Relaxed structures: In3Ga2As5

Films of In3Ga2As5 with (100) faces were cut to different thicknesses. Each has the bulk's composition, and bare surfaces. Indices refer to the conventional cell of the ordered crystal (I-4m2). On the cubic axes of the simpler crystal in which Ga and In aren't told apart, (100) is of the type {110}. The in-plane lattice was held at the bulk's, and all atoms relaxed.

In3Ga2As5 (I-4m2), relaxed in PBE (VASP):
{"group": "I-4m2", "cell": {"a": 4.251, "c": 30.135}, "sites": [["As", "2a", 0, 0, 0], ["As", "4e", 0, 0, 0.1972], ["As", "4e", 0, 0, 0.4087], ["Ga", "4f", 0, 0.5, 0.0459], ["In", "2c", 0, 0.5, 0.25], ["In", "4f", 0, 0.5, 0.6445]]}

The (100) surface of In3Ga2As5 (I-4m2), 4.3 Å film, relaxed in PBE (VASP):
20
Lattice="4.2506 0 0 0 30.1351 0 0 0 15.1253" pbc="T T F"
As 2.125 20.902 6.066
As 2.125 8.858 6.164
As 2.125 27.023 6.162
As 2.125 2.676 6.33
As 2.125 14.782 6.45
In 0 19.748 7.113
Ga 0 1.664 7.229
In 0 7.754 7.274
In 0 25.915 7.257
Ga 0 13.818 7.403
Ga 2.125 28.886 7.722
In 2.125 10.847 7.869
Ga 2.125 16.731 7.897
In 2.125 22.822 7.852
In 2.125 4.681 8.012
As 0 29.849 8.676
As 0 17.744 8.795
As 0 11.956 8.964
As 0 23.926 8.962
As 0 5.835 9.06

The (100) surface of In3Ga2As5 (I-4m2), 6.4 Å film, relaxed in PBE (VASP):
30
Lattice="4.2506 0 0 0 30.1351 0 0 0 17.2506" pbc="T T F"
As 2.125 2.786 6.244
As 2.125 9.155 6.182
As 2.125 21.063 6.184
As 2.125 27.418 6.314
As 2.125 15.086 6.358
In 0 7.752 6.835
In 0 19.661 6.836
Ga 0 1.625 6.928
In 0 25.974 6.873
Ga 0 13.88 6.954
In 2.125 4.105 8.625
As 0 5.759 8.625
In 2.125 10.368 8.625
As 0 12.029 8.625
Ga 2.125 16.215 8.625
As 0 17.66 8.625
In 2.125 22.286 8.625
As 0 23.945 8.625
Ga 2.125 28.469 8.625
As 0 29.926 8.625
Ga 0 1.625 10.322
Ga 0 13.88 10.296
In 0 7.752 10.416
In 0 19.661 10.415
In 0 25.974 10.377
As 2.125 15.086 10.892
As 2.125 27.418 10.937
As 2.125 2.786 11.007
As 2.125 9.155 11.069
As 2.125 21.063 11.067

The (100) surface of In3Ga2As5 (I-4m2), 8.5 Å film, relaxed in PBE (VASP):
40
Lattice="4.2506 0 0 0 30.1351 0 0 0 19.376" pbc="T T F"
As 2.125 9.158 6.146
As 2.125 21.021 6.106
As 2.125 2.747 6.209
As 2.125 27.448 6.305
As 2.125 15.077 6.396
In 0 19.703 6.933
Ga 0 1.658 7.013
In 0 7.83 6.96
In 0 26.07 7.02
Ga 0 13.938 7.111
In 2.125 4.232 8.449
In 2.125 22.41 8.4
In 2.125 10.501 8.468
Ga 2.125 28.601 8.519
Ga 2.125 16.342 8.553
As 0 5.833 8.688
As 0 12.102 8.75
As 0 17.735 8.692
As 0 24.009 8.662
As 0 30.001 8.713
As 2.125 27.17 10.626
As 2.125 2.668 10.684
As 2.125 8.942 10.714
As 2.125 14.934 10.663
As 2.125 20.901 10.688
Ga 0 1.275 10.823
Ga 0 13.534 10.857
In 0 19.3 10.927
In 0 25.569 10.908
In 0 7.342 10.976
Ga 2.125 29.006 12.265
In 2.125 4.635 12.443
In 2.125 11.002 12.356
Ga 2.125 16.726 12.363
In 2.125 22.897 12.416
As 0 0.01 12.98
As 0 12.381 13.071
As 0 17.815 13.167
As 0 24.226 13.23
As 0 5.954 13.27
